Relaxed structures from a DFT study of 2H-WS2 (P63/mmc) with As on 2.08% of the S sites (7.7×10²⁰ cm⁻³); bulk layered crystal, periodic array of neutral dopants, at the undoped r2SCAN+rVV10 lattice

They can include metastable forms, forms that only their symmetry keeps from distorting, and reference structures, such as a clean host or a free molecule. Many lattices were held, and may come from another functional.

A doped cell (1 As, 47 S and 24 W atoms), relaxed in r2SCAN+rVV10 on the undoped crystal's lattice:
72
Lattice="0 -10.9829 0 -9.5115 -5.4914 0 0 0 -12.4942" pbc="T T T"
S -6.343 -12.816 -10.939
S -7.929 -10.07 -10.941
S -4.758 -10.07 -10.939
S -1.588 -10.07 -10.939
S -6.343 -7.325 -10.939
S -3.173 -7.325 -10.938
S -0.002 -7.325 -10.939
S -7.929 -4.579 -10.939
S -4.758 -4.579 -10.939
S -1.587 -4.579 -10.94
S -3.173 -1.833 -10.939
S -0.002 -1.833 -10.941
W -7.928 -11.901 -9.374
W -4.758 -11.901 -9.373
W -6.344 -9.155 -9.374
W -3.173 -9.155 -9.373
W -0.003 -9.155 -9.373
W -7.929 -6.409 -9.374
W -4.758 -6.409 -9.373
W -1.588 -6.409 -9.374
W -6.343 -3.664 -9.373
W -3.173 -3.664 -9.374
W -0.002 -3.664 -9.373
W -1.587 -0.918 -9.374
S -6.344 -12.816 -7.808
S -7.929 -10.07 -7.809
S -4.759 -10.07 -7.808
S -1.588 -10.071 -7.808
S -6.344 -7.325 -7.808
S -3.173 -7.324 -7.808
S -0.002 -7.324 -7.808
S -7.929 -4.579 -7.808
S -4.758 -4.579 -7.808
S -1.587 -4.579 -7.809
S -3.173 -1.833 -7.808
S -0.003 -1.833 -7.809
As -9.509 -9.149 -4.878
S -9.509 -14.648 -4.681
S -6.338 -14.641 -4.681
S -7.923 -11.899 -4.683
S -4.759 -11.892 -4.681
S -1.586 -11.893 -4.683
S -6.335 -9.148 -4.683
S -3.168 -9.15 -4.681
S -7.92 -6.402 -4.683
S -4.747 -6.4 -4.681
S -1.583 -6.407 -4.683
S -3.171 -3.656 -4.683
W -9.509 -12.819 -3.123
W -6.34 -12.812 -3.117
W -3.175 -12.806 -3.122
W -7.918 -10.068 -3.127
W -4.752 -10.062 -3.117
W -1.585 -10.065 -3.117
W -9.509 -7.312 -3.127
W -6.331 -7.315 -3.122
W -3.166 -7.321 -3.117
W -7.921 -4.574 -3.117
W -4.754 -4.571 -3.117
W -1.588 -4.576 -3.127
S -9.509 -14.644 -1.556
S -6.338 -14.641 -1.554
S -7.929 -11.903 -1.559
S -4.756 -11.894 -1.556
S -1.592 -11.896 -1.559
S -9.509 -9.149 -1.583
S -6.335 -9.141 -1.559
S -3.168 -9.149 -1.554
S -7.914 -6.405 -1.559
S -4.75 -6.402 -1.556
S -1.577 -6.411 -1.559
S -3.171 -3.649 -1.559
